Crystal record: InGa2AsSb2 (I-4m2)

The starting structure is that of GaSb (F-43m), with 1/3 of the Ga replaced by In and 1/3 of the Sb replaced by As in one ordered arrangement.

LDA: plane-wave DFT (VASP), gave the structure
HSE06: hybrid DFT (VASP), at the LDA geometry
PET-MAD-S 1.6: machine-learned potential, relaxed for itself
r2SCAN: meta-GGA DFT (GPAW), at the LDA geometry

Computing times, on virtual CPUs of a shared server
Method | k-points | One run
LDA (VASP) | 6×6×6 | not given
r2SCAN (GPAW) | 6×6×6 | 18 min on 2 CPUs
HSE06 (VASP) | 4×4×4 | not given
PET-MAD-S 1.6 | n/a | under 1 s on 1 CPU
One run is the wall time to compute the 6-atom cell from scratch, at fixed geometry with those k-points, plus any analysis of its bands, orbitals and charges, which differs between methods.

The crystal is tetragonal (I-4m2). Its primitive cell in POSCAR format:
InGa2AsSb2
1.0
0 -4.2761 0
-4.2761 0 0
2.138 -2.138 -9.0856
Ga As In Sb
2 1 1 2
Direct
0.3223 0.6777 0.3554
0.6777 0.3223 0.6446
0.75 0.75 0.5
0 0 0
0.405 0.095 0.1901
0.095 0.405 0.8099

In has 4 Sb at 2.75 Å; Ga has 2 As at 2.51 and 2 Sb at 2.61 Å.

Property | Method and value
Band gap (eV) | LDA gives 0.00, HSE06 gives 0.68, r2SCAN gives 0.33
Formation energy (eV/atom) | LDA gives −0.118, PET-MAD-S 1.6 gives −0.253
Volume per atom (Å³) | LDA gives 27.69, PET-MAD-S 1.6 gives 28.70
Bulk modulus (GPa) | PET-MAD-S 1.6 gives 50

It has no band gap in LDA.

At 0 K, PET-MAD-S 1.6 finds no imaginary vibration in a supercell of 24 atoms.